Relaxed structures: VSnS4

Biaxial strain was applied to a sheet of VSnS4 in its plane. Positive strain is tensile. Only the atoms relaxed in the strained cells.

A sheet of VSnS4, spin-polarized, unstable to distortion according to a learned potential, relaxed in PBEsol:
6
Lattice="6.2238 0 0 0 3.4031 0 0 0 15.8476" pbc="T T F"
S 1.869 0 6.492
S 5.294 1.702 6.543
V 0 0 7.924
Sn 3.112 1.702 7.924
S 0.93 1.702 9.304
S 4.355 0 9.356

A sheet of VSnS4, -2% biaxial strain in its plane, spin-polarized, relaxed in PBEsol:
6
Lattice="6.0988 0 0 0 3.3355 0 0 0 15.8476" pbc="T T F"
S 1.828 0 6.458
S 5.18 1.668 6.516
V 0 0 7.924
Sn 3.049 1.668 7.924
S 0.919 1.668 9.332
S 4.271 0 9.39

A sheet of VSnS4, -1% biaxial strain in its plane, spin-polarized, relaxed in PBEsol:
6
Lattice="6.1611 0 0 0 3.3695 0 0 0 15.8476" pbc="T T F"
S 1.849 0 6.475
S 5.237 1.685 6.53
V 0 0 7.924
Sn 3.081 1.685 7.924
S 0.924 1.685 9.318
S 4.312 0 9.373

A sheet of VSnS4, +1% biaxial strain in its plane, spin-polarized, relaxed in PBEsol:
6
Lattice="6.2855 0 0 0 3.4376 0 0 0 15.8476" pbc="T T F"
S 1.885 0 6.508
S 5.349 1.719 6.557
V 0 0 7.924
Sn 3.143 1.719 7.924
S 4.4 0 9.339
S 0.936 1.719 9.291

A sheet of VSnS4, +2% biaxial strain in its plane, spin-polarized, relaxed in PBEsol:
6
Lattice="6.3478 0 0 0 3.4716 0 0 0 15.8476" pbc="T T F"
S 1.903 0 6.525
S 5.405 1.736 6.571
V 0 0 7.924
Sn 3.174 1.736 7.924
S 4.444 0 9.323
S 0.942 1.736 9.277
